Relaxed structures: Ca6Ag16N

One point defect at a time was put into Ca6Ag16N: Ag vacancy (6-fold site); Ca interstitial; C interstitial. The perfect cell has 46 atoms. Its lattice was held, and the atoms relaxed.

Ca6Ag16N (Im-3m), relaxed in r2SCAN+D4:
{"group": "Im-3m", "cell": {"a": 9.741}, "sites": [["Ag", "8c", 0.25, 0.25, 0.25], ["Ag", "24h", 0, 0.347, 0.347], ["Ca", "12e", 0, 0, 0.2559], ["N", "2a", 0, 0, 0]]}

A neutral Ag vacancy (6-fold site) in Ca6Ag16N (Im-3m), 46-atom cell, relaxed in r2SCAN:
{"group": "R-3m", "cell": {"a": 13.831, "c": 16.94}, "sites": [["Ag", "3a", 0, 0, 0], ["Ag", "9d", 0, 0.5, 0.5], ["Ag", "9e", 0, 0.5, 0], ["Ag", "18h", 0.1022, 0.5511, 0.6476], ["Ag", "18h", 0.109, 0.5545, 0.1467], ["Ag", "36i", 0.001, 0.3475, 0.2498], ["Ca", "18h", 0.0856, 0.1713, 0.6653], ["Ca", "18h", 0.086, 0.1721, 0.1654], ["N", "6c", 0, 0, 0.2516]]}

A neutral Ag vacancy (6-fold site) in Ca6Ag16N (Im-3m), 46-atom cell, relaxed in PBEsol:
{"group": "R-3m", "cell": {"a": 13.689, "c": 16.766}, "sites": [["Ag", "3a", 0, 0, 0], ["Ag", "9d", 0, 0.5, 0.5], ["Ag", "9e", 0, 0.5, 0], ["Ag", "18h", 0.1019, 0.5509, 0.6479], ["Ag", "18h", 0.1083, 0.5542, 0.1472], ["Ag", "36i", 0.001, 0.3481, 0.2498], ["Ca", "18h", 0.0858, 0.1716, 0.6652], ["Ca", "18h", 0.0862, 0.1725, 0.1651], ["N", "6c", 0, 0, 0.2513]]}

A neutral Ag vacancy (6-fold site) in Ca6Ag16N (Im-3m), 46-atom cell, relaxed in r2SCAN+D4:
{"group": "R-3m", "cell": {"a": 13.776, "c": 16.873}, "sites": [["Ag", "3a", 0, 0, 0], ["Ag", "9d", 0, 0.5, 0.5], ["Ag", "9e", 0, 0.5, 0], ["Ag", "18h", 0.1021, 0.551, 0.6477], ["Ag", "18h", 0.1093, 0.5547, 0.1466], ["Ag", "36i", 0.001, 0.3478, 0.2497], ["Ca", "18h", 0.0856, 0.1712, 0.6653], ["Ca", "18h", 0.0861, 0.1722, 0.1654], ["N", "6c", 0, 0, 0.2515]]}

A neutral Ca interstitial in Ca6Ag16N (Im-3m), 46-atom cell, relaxed in r2SCAN (doubtful: the result may have an error that comes from the set-up or the analysis):
{"group": "R3m", "cell": {"a": 13.831, "c": 16.94}, "sites": [["Ag", "3a", 0, 0, 0.3119], ["Ag", "3a", 0, 0, 0.7671], ["Ag", "9b", 0.0074, 0.5037, 0.2484], ["Ag", "9b", 0.0146, 0.5073, 0.7479], ["Ag", "9b", 0.1034, 0.5517, 0.9024], ["Ag", "9b", 0.1099, 0.2197, 0.7281], ["Ag", "9b", 0.2175, 0.435, 0.439], ["Ag", "9b", 0.2187, 0.4373, 0.9337], ["Ag", "18c", 0.0007, 0.3504, 0.0009], ["Ag", "18c", 0.0151, 0.3361, 0.8344], ["Ca", "3a", 0, 0, 0.1563], ["Ca", "9b", 0.087, 0.1739, 0.9137], ["Ca", "9b", 0.0882, 0.1764, 0.4271], ["Ca", "9b", 0.1695, 0.0848, 0.5907], ["Ca", "9b", 0.2043, 0.1022, 0.0642], ["N", "3a", 0, 0, 0.0134], ["N", "3a", 0, 0, 0.5103]]}

A neutral Ca interstitial in Ca6Ag16N (Im-3m), 46-atom cell, relaxed in PBEsol (doubtful: the result may have an error that comes from the set-up or the analysis):
{"group": "R3m", "cell": {"a": 13.689, "c": 16.766}, "sites": [["Ag", "3a", 0, 0, 0.3123], ["Ag", "3a", 0, 0, 0.7658], ["Ag", "9b", 0.0075, 0.5038, 0.2483], ["Ag", "9b", 0.015, 0.5075, 0.7482], ["Ag", "9b", 0.1036, 0.5518, 0.9028], ["Ag", "9b", 0.1105, 0.2209, 0.7287], ["Ag", "9b", 0.2174, 0.4349, 0.4385], ["Ag", "9b", 0.2186, 0.4372, 0.9344], ["Ag", "18c", 0.0005, 0.3505, 0.0009], ["Ag", "18c", 0.0162, 0.336, 0.8344], ["Ca", "3a", 0, 0, 0.1564], ["Ca", "9b", 0.0871, 0.1741, 0.9135], ["Ca", "9b", 0.0887, 0.1773, 0.4268], ["Ca", "9b", 0.1701, 0.0851, 0.5904], ["Ca", "9b", 0.2038, 0.1019, 0.0643], ["N", "3a", 0, 0, 0.0128], ["N", "3a", 0, 0, 0.5096]]}

A neutral Ca interstitial in Ca6Ag16N (Im-3m), 46-atom cell, relaxed in r2SCAN+D4 (doubtful: the result may have an error that comes from the set-up or the analysis):
{"group": "R3m", "cell": {"a": 13.776, "c": 16.873}, "sites": [["Ag", "3a", 0, 0, 0.3121], ["Ag", "3a", 0, 0, 0.7671], ["Ag", "9b", 0.0076, 0.5038, 0.2484], ["Ag", "9b", 0.015, 0.5075, 0.7479], ["Ag", "9b", 0.1035, 0.5518, 0.9024], ["Ag", "9b", 0.11, 0.2201, 0.7283], ["Ag", "9b", 0.2175, 0.4349, 0.4389], ["Ag", "9b", 0.2186, 0.4372, 0.9337], ["Ag", "18c", 0.0007, 0.3506, 0.0009], ["Ag", "18c", 0.0154, 0.3361, 0.8344], ["Ca", "3a", 0, 0, 0.1562], ["Ca", "9b", 0.0868, 0.1737, 0.9138], ["Ca", "9b", 0.0883, 0.1765, 0.4271], ["Ca", "9b", 0.1696, 0.0848, 0.5906], ["Ca", "9b", 0.2039, 0.102, 0.0642], ["N", "3a", 0, 0, 0.0127], ["N", "3a", 0, 0, 0.5101]]}

A neutral C interstitial in Ca6Ag16N (Im-3m), 46-atom cell, relaxed in r2SCAN:
{"group": "P4mm", "cell": {"a": 9.78, "c": 9.78}, "sites": [["Ag", "4d", 0.1682, 0.1682, 0.5005], ["Ag", "4d", 0.2478, 0.2478, 0.2439], ["Ag", "4d", 0.2507, 0.2507, 0.7544], ["Ag", "4d", 0.3486, 0.3486, 0.0001], ["Ag", "4e", 0, 0.347, 0.6535], ["Ag", "4e", 0, 0.3478, 0.3478], ["Ag", "4f", 0.1517, 0.5, 0.8482], ["Ag", "4f", 0.1523, 0.5, 0.1527], ["C", "1a", 0, 0, 0.0647], ["Ca", "1a", 0, 0, 0.2987], ["Ca", "1a", 0, 0, 0.7047], ["Ca", "1b", 0.5, 0.5, 0.2453], ["Ca", "1b", 0.5, 0.5, 0.7541], ["Ca", "4e", 0, 0.2569, 0], ["Ca", "4f", 0.2455, 0.5, 0.4991], ["N", "1a", 0, 0, 0.9324], ["N", "1b", 0.5, 0.5, 0.4996]]}

A neutral C interstitial in Ca6Ag16N (Im-3m), 46-atom cell, relaxed in PBEsol:
{"group": "P4mm", "cell": {"a": 9.68, "c": 9.68}, "sites": [["Ag", "4d", 0.1676, 0.1676, 0.5004], ["Ag", "4d", 0.2468, 0.2468, 0.243], ["Ag", "4d", 0.2499, 0.2499, 0.755], ["Ag", "4d", 0.3492, 0.3492, 0.0001], ["Ag", "4e", 0, 0.3475, 0.653], ["Ag", "4e", 0, 0.3482, 0.3481], ["Ag", "4f", 0.1515, 0.5, 0.8485], ["Ag", "4f", 0.1523, 0.5, 0.1525], ["C", "1a", 0, 0, 0.0651], ["Ca", "1a", 0, 0, 0.2996], ["Ca", "1a", 0, 0, 0.704], ["Ca", "1b", 0.5, 0.5, 0.2449], ["Ca", "1b", 0.5, 0.5, 0.7545], ["Ca", "4e", 0, 0.2582, 0.0001], ["Ca", "4f", 0.2447, 0.5, 0.4992], ["N", "1a", 0, 0, 0.9319], ["N", "1b", 0.5, 0.5, 0.4995]]}

A neutral C interstitial in Ca6Ag16N (Im-3m), 46-atom cell, relaxed in r2SCAN+D4:
{"group": "P4mm", "cell": {"a": 9.741, "c": 9.741}, "sites": [["Ag", "4d", 0.1679, 0.1679, 0.5005], ["Ag", "4d", 0.2478, 0.2478, 0.2438], ["Ag", "4d", 0.2507, 0.2507, 0.7545], ["Ag", "4d", 0.3488, 0.3488, 0.0001], ["Ag", "4e", 0, 0.3471, 0.6533], ["Ag", "4e", 0, 0.3479, 0.3479], ["Ag", "4f", 0.1514, 0.5, 0.8485], ["Ag", "4f", 0.1521, 0.5, 0.1524], ["C", "1a", 0, 0, 0.0654], ["Ca", "1a", 0, 0, 0.299], ["Ca", "1a", 0, 0, 0.7047], ["Ca", "1b", 0.5, 0.5, 0.2453], ["Ca", "1b", 0.5, 0.5, 0.7541], ["Ca", "4e", 0, 0.2561, 0.9999], ["Ca", "4f", 0.2454, 0.5, 0.499], ["N", "1a", 0, 0, 0.9321], ["N", "1b", 0.5, 0.5, 0.4996]]}
